Relaxed structures: ZrSn2Se6

In ZrSn2Se6, every Sn atom was replaced by Ti, V, Hf or Pt. Each began in the structure of ZrSn2Se6, and the atoms and the lattice relaxed within its symmetry.

ZrSn2Se6 (P-31m), relaxed in rev-vdW-DF2 (VASP):
{"group": "P-31m", "cell": {"a": 6.698, "c": 6.079}, "sites": [["Se", "6k", 0, 0.33, 0.262], ["Sn", "2c", "1/3", "2/3", 0], ["Zr", "1a", 0, 0, 0]]}

ZrTi2Se6 (P-31m), relaxed in rev-vdW-DF2 (VASP):
{"group": "P-31m", "cell": {"a": 6.237, "c": 6.057}, "sites": [["Se", "6k", 0, 0.3459, 0.2588], ["Ti", "2c", "1/3", "2/3", 0], ["Zr", "1a", 0, 0, 0]]}

ZrV2Se6 (P-31m), spin-polarized, relaxed in rev-vdW-DF2 (VASP):
{"group": "P-31m", "cell": {"a": 6.076, "c": 6.062}, "sites": [["Se", "6k", 0, 0.3505, 0.2595], ["V", "2c", "1/3", "2/3", 0], ["Zr", "1a", 0, 0, 0]]}

ZrHf2Se6 (P-31m), relaxed in r2SCAN+D3(BJ) (VASP):
{"group": "P-31m", "cell": {"a": 6.509, "c": 6.192}, "sites": [["Hf", "2c", "1/3", "2/3", 0], ["Se", "6k", 0, 0.3365, 0.2516], ["Zr", "1a", 0, 0, 0]]}

ZrHf2Se6 (P-31m), relaxed in rev-vdW-DF2 (VASP):
{"group": "P-31m", "cell": {"a": 6.486, "c": 6.162}, "sites": [["Hf", "2c", "1/3", "2/3", 0], ["Se", "6k", 0, 0.336, 0.2574], ["Zr", "1a", 0, 0, 0]]}

ZrPt2Se6 (P-31m), unstable to distortion according to a learned potential, relaxed in rev-vdW-DF2 (VASP):
{"group": "P-31m", "cell": {"a": 6.312, "c": 6.257}, "sites": [["Pt", "2c", "1/3", "2/3", 0], ["Se", "6k", 0, 0.354, 0.2432], ["Zr", "1a", 0, 0, 0]]}

ZrTi2Se6 (P-31m), held on the lattice of ZrSn2Se6, relaxed in r2SCAN+D3(BJ) (VASP):
{"group": "P-31m", "cell": {"a": 6.633, "c": 6.279}, "sites": [["Se", "6k", 0, 0.3461, 0.232], ["Ti", "2c", "1/3", "2/3", 0], ["Zr", "1a", 0, 0, 0]]}

ZrTi2Se6 (P-31m), held on the lattice of ZrSn2Se6, relaxed in rev-vdW-DF2 (VASP):
{"group": "P-31m", "cell": {"a": 6.698, "c": 6.079}, "sites": [["Se", "6k", 0, 0.3457, 0.2395], ["Ti", "2c", "1/3", "2/3", 0], ["Zr", "1a", 0, 0, 0]]}
